Computed properties of WCoIr2 (Pmm2)

WCoIr2 was modelled from WMoIr2 (Pmm2; itself made from MoIr by substitution) by replacing Mo by Co.

How was it computed?
PBEsol: plane-wave DFT (Quantum ESPRESSO), gave the structure
MACE-MPA-0: machine-learned potential, relaxed for itself
MS2: meta-GGA DFT (VASP), at the PBEsol geometry

Computing times, on virtual CPUs of a shared server
Method | k-points | One run
PBEsol (Quantum ESPRESSO) | 12×8×7 | 1.7 min on 8 CPUs
MS2 (VASP) | 12×8×7 | not given
MACE-MPA-0 | n/a | under 1 s on 1 CPU
One run is the wall time to compute the 4-atom cell from scratch, at fixed geometry with those k-points, plus any analysis of its bands, orbitals and charges, which differs between methods.

The density of states is a broadened average over interpolated bands, and can be 20% or more from the value at the Fermi level itself. The Fermi velocity is from interpolated bands, which at times puts it 10 to 20% too low. Bulk WCoIr2 was computed with parallel spins. At its relaxed geometry under PBEsol, one antiparallel start ends about 25 meV per magnetic atom higher, and no other order was tried.

Where are the atoms?
data_WCoIr2
_symmetry_space_group_name_H-M 'Pmm2'
_symmetry_Int_Tables_number 25
_cell_length_a 2.73
_cell_length_b 4.248
_cell_length_c 4.675
_cell_angle_alpha 90
_cell_angle_beta 90
_cell_angle_gamma 90
loop_
_atom_site_label
_atom_site_fract_x
_atom_site_fract_y
_atom_site_fract_z
Co1 0 0 0.8268
W1 0 0.5 0.1555
Ir1 0.5 0 0.336
Ir2 0.5 0.5 0.6817

What is known of its stability?
At 0 K, MACE-MPA-0 finds no imaginary vibration in a supercell of 64 atoms.

What does the calculation predict?
Property | Method and value
Formation energy (eV/atom) | PBEsol gives −0.139, MACE-MPA-0 gives −0.142
Spin moment per atom (μB) | PBEsol gives 0.18, MS2 gives 0.28
Volume per atom (Å³) | PBEsol gives 13.55, MACE-MPA-0 gives 13.80
Bulk modulus (GPa) | MACE-MPA-0 gives 318
Density of states at E_F (states/eV per atom) | PBEsol gives 0.88, MS2 gives 0.66
Mean Fermi velocity (10⁵ m/s) | PBEsol gives 3.4, MS2 gives 3.8

It has no band gap in PBEsol, and the states at the Fermi level are mainly Co d and Ir d.